Relaxed structures: Mg6SSe2Te3

Biaxial strain was applied to Mg6SSe2Te3 in the (100) plane. Positive strain is tensile. Indices refer to the conventional cell of the ordered crystal (Pm). The atoms and the rest of the lattice relaxed, so that the only stress is the imposed one.

Mg6SSe2Te3 (Pm), -2.4% biaxial strain in the (100) plane, relaxed in r2SCAN (our DFT code):
{"group": "Pm", "cell": {"a": 7.717, "b": 4.253, "c": 10.378, "beta": 90.86}, "sites": [["Mg", "1a", 0.0224, 0, 0.9751], ["Mg", "1a", 0.3459, 0, 0.3445], ["Mg", "1a", 0.6489, 0, 0.6661], ["Mg", "1b", 0.183, 0.5, 0.6745], ["Mg", "1b", 0.4652, 0.5, 0.0106], ["Mg", "1b", 0.8188, 0.5, 0.3173], ["S", "1b", 0.1704, 0.5, 0.911], ["Se", "1a", 0.3325, 0, 0.5908], ["Se", "1b", 0.4937, 0.5, 0.2588], ["Te", "1a", 0.0156, 0, 0.2392], ["Te", "1a", 0.6622, 0, 0.9291], ["Te", "1b", 0.8414, 0.5, 0.5829]]}

Mg6SSe2Te3 (Pm), -2.4% biaxial strain in the (100) plane, relaxed in PBEsol (our DFT code):
{"group": "Pm", "cell": {"a": 7.702, "b": 4.242, "c": 10.341, "beta": 90.84}, "sites": [["Mg", "1a", 0.0221, 0, 0.9742], ["Mg", "1a", 0.3465, 0, 0.3452], ["Mg", "1a", 0.6494, 0, 0.6667], ["Mg", "1b", 0.1825, 0.5, 0.6744], ["Mg", "1b", 0.4636, 0.5, 0.0105], ["Mg", "1b", 0.8191, 0.5, 0.3159], ["S", "1b", 0.1693, 0.5, 0.9109], ["Se", "1a", 0.3326, 0, 0.5917], ["Se", "1b", 0.4937, 0.5, 0.259], ["Te", "1a", 0.017, 0, 0.2388], ["Te", "1a", 0.6622, 0, 0.9305], ["Te", "1b", 0.8418, 0.5, 0.5823]]}

Mg6SSe2Te3 (Pm), -2.4% biaxial strain in the (100) plane, relaxed in LDA (SIESTA):
{"group": "Pm", "cell": {"a": 7.675, "b": 4.233, "c": 10.302, "beta": 90.76}, "sites": [["Mg", "1a", 0.0207, 0, 0.974], ["Mg", "1a", 0.347, 0, 0.3454], ["Mg", "1a", 0.6501, 0, 0.6671], ["Mg", "1b", 0.1819, 0.5, 0.6739], ["Mg", "1b", 0.4629, 0.5, 0.0105], ["Mg", "1b", 0.821, 0.5, 0.3155], ["S", "1b", 0.1683, 0.5, 0.9109], ["Se", "1a", 0.3327, 0, 0.592], ["Se", "1b", 0.4946, 0.5, 0.2593], ["Te", "1a", 0.0183, 0, 0.2385], ["Te", "1a", 0.6611, 0, 0.9309], ["Te", "1b", 0.8416, 0.5, 0.5821]]}

Mg6SSe2Te3 (Pm), -1.2% biaxial strain in the (100) plane, relaxed in r2SCAN (our DFT code):
{"group": "Pm", "cell": {"a": 7.623, "b": 4.305, "c": 10.505, "beta": 90.16}, "sites": [["Mg", "1a", 0.0236, 0, 0.9756], ["Mg", "1a", 0.3467, 0, 0.3454], ["Mg", "1a", 0.6496, 0, 0.6664], ["Mg", "1b", 0.184, 0.5, 0.6757], ["Mg", "1b", 0.4658, 0.5, 0.0121], ["Mg", "1b", 0.8204, 0.5, 0.3184], ["S", "1b", 0.17, 0.5, 0.9105], ["Se", "1a", 0.331, 0, 0.5902], ["Se", "1b", 0.4927, 0.5, 0.2586], ["Te", "1a", 0.0151, 0, 0.2378], ["Te", "1a", 0.6605, 0, 0.9275], ["Te", "1b", 0.8407, 0.5, 0.5819]]}

Mg6SSe2Te3 (Pm), -1.2% biaxial strain in the (100) plane, relaxed in PBEsol (our DFT code):
{"group": "Pm", "cell": {"a": 7.601, "b": 4.294, "c": 10.467, "beta": 90.12}, "sites": [["Mg", "1a", 0.0231, 0, 0.9746], ["Mg", "1a", 0.3473, 0, 0.3459], ["Mg", "1a", 0.6501, 0, 0.6668], ["Mg", "1b", 0.184, 0.5, 0.6759], ["Mg", "1b", 0.4641, 0.5, 0.0123], ["Mg", "1b", 0.821, 0.5, 0.3174], ["S", "1b", 0.1688, 0.5, 0.9106], ["Se", "1a", 0.3308, 0, 0.5907], ["Se", "1b", 0.4928, 0.5, 0.2588], ["Te", "1a", 0.0165, 0, 0.2371], ["Te", "1a", 0.6601, 0, 0.9285], ["Te", "1b", 0.8414, 0.5, 0.5814]]}

Mg6SSe2Te3 (Pm), -1.2% biaxial strain in the (100) plane, relaxed in LDA (SIESTA):
{"group": "Pm", "cell": {"a": 7.572, "b": 4.285, "c": 10.428, "beta": 90.03}, "sites": [["Mg", "1a", 0.0218, 0, 0.9745], ["Mg", "1a", 0.3477, 0, 0.3461], ["Mg", "1a", 0.6507, 0, 0.6671], ["Mg", "1b", 0.1833, 0.5, 0.6754], ["Mg", "1b", 0.4636, 0.5, 0.0123], ["Mg", "1b", 0.8228, 0.5, 0.3169], ["S", "1b", 0.1679, 0.5, 0.9106], ["Se", "1a", 0.3309, 0, 0.5911], ["Se", "1b", 0.4936, 0.5, 0.2591], ["Te", "1a", 0.0178, 0, 0.2369], ["Te", "1a", 0.659, 0, 0.9288], ["Te", "1b", 0.841, 0.5, 0.5812]]}

Mg6SSe2Te3 (Pm), +1.2% biaxial strain in the (100) plane, relaxed in r2SCAN (our DFT code):
{"group": "Pm", "cell": {"a": 7.443, "b": 4.41, "c": 10.76, "beta": 91.25}, "sites": [["Mg", "1a", 0.0259, 0, 0.0239], ["Mg", "1a", 0.3476, 0, 0.6532], ["Mg", "1a", 0.6511, 0, 0.3331], ["Mg", "1b", 0.1859, 0.5, 0.3221], ["Mg", "1b", 0.4669, 0.5, 0.9853], ["Mg", "1b", 0.8233, 0.5, 0.6798], ["S", "1b", 0.1695, 0.5, 0.0902], ["Se", "1a", 0.3283, 0, 0.4107], ["Se", "1b", 0.4907, 0.5, 0.7416], ["Te", "1a", 0.0139, 0, 0.7649], ["Te", "1a", 0.6573, 0, 0.0753], ["Te", "1b", 0.8395, 0.5, 0.42]]}

Mg6SSe2Te3 (Pm), +1.2% biaxial strain in the (100) plane, relaxed in PBEsol (our DFT code):
{"group": "Pm", "cell": {"a": 7.404, "b": 4.398, "c": 10.722, "beta": 91.41}, "sites": [["Mg", "1a", 0.0256, 0, 0.0249], ["Mg", "1a", 0.3483, 0, 0.6525], ["Mg", "1a", 0.6517, 0, 0.3328], ["Mg", "1b", 0.1863, 0.5, 0.3217], ["Mg", "1b", 0.4651, 0.5, 0.9846], ["Mg", "1b", 0.8243, 0.5, 0.6806], ["S", "1b", 0.1682, 0.5, 0.0901], ["Se", "1a", 0.3277, 0, 0.4103], ["Se", "1b", 0.4905, 0.5, 0.7413], ["Te", "1a", 0.0156, 0, 0.7659], ["Te", "1a", 0.6563, 0, 0.0747], ["Te", "1b", 0.8405, 0.5, 0.4206]]}

Mg6SSe2Te3 (Pm), +1.2% biaxial strain in the (100) plane, relaxed in LDA (SIESTA):
{"group": "Pm", "cell": {"a": 7.371, "b": 4.389, "c": 10.681, "beta": 91.48}, "sites": [["Mg", "1a", 0.0239, 0, 0.0248], ["Mg", "1a", 0.3489, 0, 0.6523], ["Mg", "1a", 0.6525, 0, 0.3326], ["Mg", "1b", 0.186, 0.5, 0.322], ["Mg", "1b", 0.4645, 0.5, 0.9845], ["Mg", "1b", 0.8264, 0.5, 0.681], ["S", "1b", 0.1668, 0.5, 0.0901], ["Se", "1a", 0.3277, 0, 0.4101], ["Se", "1b", 0.4914, 0.5, 0.7411], ["Te", "1a", 0.0169, 0, 0.7661], ["Te", "1a", 0.6547, 0, 0.0745], ["Te", "1b", 0.8403, 0.5, 0.4209]]}

Mg6SSe2Te3 (Pm), +2.4% biaxial strain in the (100) plane, relaxed in r2SCAN (our DFT code):
{"group": "Pm", "cell": {"a": 7.356, "b": 4.462, "c": 10.888, "beta": 91.95}, "sites": [["Mg", "1a", 0.0272, 0, 0.0237], ["Mg", "1a", 0.3479, 0, 0.6525], ["Mg", "1a", 0.652, 0, 0.3329], ["Mg", "1b", 0.1867, 0.5, 0.3212], ["Mg", "1b", 0.4675, 0.5, 0.9842], ["Mg", "1b", 0.8246, 0.5, 0.6792], ["S", "1b", 0.1693, 0.5, 0.0905], ["Se", "1a", 0.3271, 0, 0.4109], ["Se", "1b", 0.4896, 0.5, 0.7416], ["Te", "1a", 0.0134, 0, 0.766], ["Te", "1a", 0.6559, 0, 0.0764], ["Te", "1b", 0.8389, 0.5, 0.4209]]}

Mg6SSe2Te3 (Pm), +2.4% biaxial strain in the (100) plane, relaxed in PBEsol (our DFT code):
{"group": "Pm", "cell": {"a": 7.306, "b": 4.45, "c": 10.85, "beta": 92.28}, "sites": [["Mg", "1a", 0.027, 0, 0.0248], ["Mg", "1a", 0.3487, 0, 0.6517], ["Mg", "1a", 0.6525, 0, 0.3326], ["Mg", "1b", 0.1871, 0.5, 0.3207], ["Mg", "1b", 0.4652, 0.5, 0.9832], ["Mg", "1b", 0.8259, 0.5, 0.68], ["S", "1b", 0.168, 0.5, 0.0906], ["Se", "1a", 0.3262, 0, 0.4105], ["Se", "1b", 0.4893, 0.5, 0.7411], ["Te", "1a", 0.0156, 0, 0.7673], ["Te", "1a", 0.6545, 0, 0.0759], ["Te", "1b", 0.84, 0.5, 0.4217]]}

Mg6SSe2Te3 (Pm), +2.4% biaxial strain in the (100) plane, relaxed in LDA (SIESTA):
{"group": "Pm", "cell": {"a": 7.272, "b": 4.441, "c": 10.809, "beta": 92.27}, "sites": [["Mg", "1a", 0.0253, 0, 0.0246], ["Mg", "1a", 0.3495, 0, 0.6515], ["Mg", "1a", 0.6533, 0, 0.3324], ["Mg", "1b", 0.1869, 0.5, 0.321], ["Mg", "1b", 0.4649, 0.5, 0.9832], ["Mg", "1b", 0.8281, 0.5, 0.6802], ["S", "1b", 0.1665, 0.5, 0.0904], ["Se", "1a", 0.326, 0, 0.4103], ["Se", "1b", 0.4902, 0.5, 0.7411], ["Te", "1a", 0.0168, 0, 0.7674], ["Te", "1a", 0.6528, 0, 0.0759], ["Te", "1b", 0.8397, 0.5, 0.4219]]}

Mg6SSe2Te3 (Pm), +2.4% biaxial strain in the (100) plane, other dimensions held, relaxed in r2SCAN (our DFT code):
{"group": "Pm", "cell": {"a": 7.532, "b": 4.462, "c": 10.887, "beta": 90.56}, "sites": [["Mg", "1a", 0.0265, 0, 0.0224], ["Mg", "1a", 0.3473, 0, 0.6539], ["Mg", "1a", 0.6512, 0, 0.3336], ["Mg", "1b", 0.1859, 0.5, 0.3218], ["Mg", "1b", 0.4697, 0.5, 0.9866], ["Mg", "1b", 0.8227, 0.5, 0.6791], ["S", "1b", 0.1703, 0.5, 0.0898], ["Se", "1a", 0.3282, 0, 0.4111], ["Se", "1b", 0.4904, 0.5, 0.7424], ["Te", "1a", 0.0117, 0, 0.7637], ["Te", "1a", 0.6581, 0, 0.0762], ["Te", "1b", 0.8381, 0.5, 0.4194]]}

Mg6SSe2Te3 (Pm), +2.4% biaxial strain in the (100) plane, other dimensions held, relaxed in PBEsol (our DFT code):
{"group": "Pm", "cell": {"a": 7.502, "b": 4.45, "c": 10.849, "beta": 90.64}, "sites": [["Mg", "1a", 0.0267, 0, 0.0231], ["Mg", "1a", 0.3477, 0, 0.6534], ["Mg", "1a", 0.6514, 0, 0.3335], ["Mg", "1b", 0.1862, 0.5, 0.3214], ["Mg", "1b", 0.4687, 0.5, 0.9863], ["Mg", "1b", 0.8232, 0.5, 0.6797], ["S", "1b", 0.1696, 0.5, 0.0897], ["Se", "1a", 0.3274, 0, 0.4108], ["Se", "1b", 0.4899, 0.5, 0.7422], ["Te", "1a", 0.0127, 0, 0.7644], ["Te", "1a", 0.6578, 0, 0.0757], ["Te", "1b", 0.8387, 0.5, 0.4197]]}

Mg6SSe2Te3 (Pm), +2.4% biaxial strain in the (100) plane, other dimensions held, relaxed in LDA (SIESTA):
{"group": "Pm", "cell": {"a": 7.471, "b": 4.441, "c": 10.808, "beta": 90.73}, "sites": [["Mg", "1a", 0.0253, 0, 0.0229], ["Mg", "1a", 0.3479, 0, 0.6534], ["Mg", "1a", 0.6523, 0, 0.3333], ["Mg", "1b", 0.1859, 0.5, 0.3219], ["Mg", "1b", 0.4686, 0.5, 0.9864], ["Mg", "1b", 0.8248, 0.5, 0.6798], ["S", "1b", 0.1685, 0.5, 0.0896], ["Se", "1a", 0.3275, 0, 0.4106], ["Se", "1b", 0.4905, 0.5, 0.7422], ["Te", "1a", 0.0134, 0, 0.7644], ["Te", "1a", 0.6567, 0, 0.0757], ["Te", "1b", 0.8387, 0.5, 0.4199]]}
